Crystal record: VRuSi2 (P4/mmm)

This crystal was built from TiNiSi2 (Pmc21; itself made from TiSi by substitution) by replacing Ni by Ir, then replacing Ir by Ru, then replacing Ti by V.

Structure relaxed by PBE in the program VASP. Relaxed separately: r2SCAN (VASP) and WC (Quantum ESPRESSO).

Computing times, on virtual CPUs of a shared server
Method | k-points | One run
PBE (VASP) | 10×10×11 | not given
WC (Quantum ESPRESSO) | 10×10×11 | 82 s on 1 CPU
r2SCAN (VASP) | 10×10×11 | not given
One run is the wall time to compute the 4-atom cell from scratch, at fixed geometry with those k-points, plus any analysis of its bands, orbitals and charges, which differs between methods.

The cell's proportions changed by 38% as it relaxed. The density of states is a broadened average over interpolated bands, and can be 20% or more from the value at the Fermi level itself. The Fermi velocity is from interpolated bands, which at times puts it 10 to 20% too low.

The crystal is tetragonal (P4/mmm). Its primitive cell in POSCAR format:
VRuSi2
1.0
4.2349 0 0
0 4.2349 0
0 0 2.8596
Si V Ru
2 1 1
Direct
0 0.5 0
0.5 0 0
0 0 0.5
0.5 0.5 0.5

Property | PBE | r2SCAN | WC
Formation energy (eV/atom) | −0.396 | n/a | −0.448
Volume per atom (Å³) | 12.82 | 12.55 | 12.54
Bulk modulus (GPa) | 207 | n/a | n/a
Density of states at E_F (states/eV per atom) | 0.84 | 0.77 | 0.81
Shear modulus (GPa) | 66 | n/a | n/a
Debye temperature from elasticity (K) | 447 | n/a | n/a
Highest phonon at Γ (cm⁻¹) | 364 | n/a | n/a
Mean Fermi velocity (10⁵ m/s) | 3.7 | 4.0 | 3.8

It has no band gap in PBE, and the states at the Fermi level are mainly V d and Ru d. With 14×14×15 k-points in place of 10×10×11, PBE gives a mean Fermi velocity of 4.0 × 10⁵ m/s. The machine-learned potential SevenNet-l3i5 has no result, as it relaxes the parent to another structure.

At 0 K, PBE finds no imaginary vibration at the zone centre.